Relaxed structures: WSe3

Biaxial strain was applied to WSe3 in the (001) plane. Positive strain is tensile. The atoms and the rest of the lattice relaxed, so that the only stress is the imposed one.

WSe3 (P4/ncc), -1% biaxial strain in the (001) plane, relaxed in PBE+D3(BJ):
{"group": "P4/ncc", "origin": 2, "cell": {"a": 6.14, "c": 11.788}, "sites": [["Se", "4c", 0.25, 0.25, 0.0012], ["Se", "8f", 0.1036, 0.6036, 0.25], ["W", "4c", 0.25, 0.25, 0.1922]]}

WSe3 (P4/ncc), -2% biaxial strain in the (001) plane, relaxed in PBE+D3(BJ):
{"group": "P4/ncc", "origin": 2, "cell": {"a": 6.078, "c": 11.951}, "sites": [["Se", "4c", 0.25, 0.25, 0.0012], ["Se", "8f", 0.1035, 0.6035, 0.25], ["W", "4c", 0.25, 0.25, 0.1896]]}

WSe3 (P4/ncc), -3% biaxial strain in the (001) plane, relaxed in PBE+D3(BJ):
{"group": "P4/ncc", "origin": 2, "cell": {"a": 6.016, "c": 12.103}, "sites": [["Se", "4c", 0.25, 0.25, 0.0009], ["Se", "8f", 0.1033, 0.6033, 0.25], ["W", "4c", 0.25, 0.25, 0.1869]]}

WSe3 (P4/ncc), -3% biaxial strain in the (001) plane, other dimensions held, relaxed in PBE+D3(BJ):
{"group": "P4/ncc", "origin": 2, "cell": {"a": 6.016, "c": 11.612}, "sites": [["Se", "4c", 0.25, 0.25, 0.493], ["Se", "8f", 0.1042, 0.6042, 0.25], ["W", "4c", 0.25, 0.25, 0.1865]]}
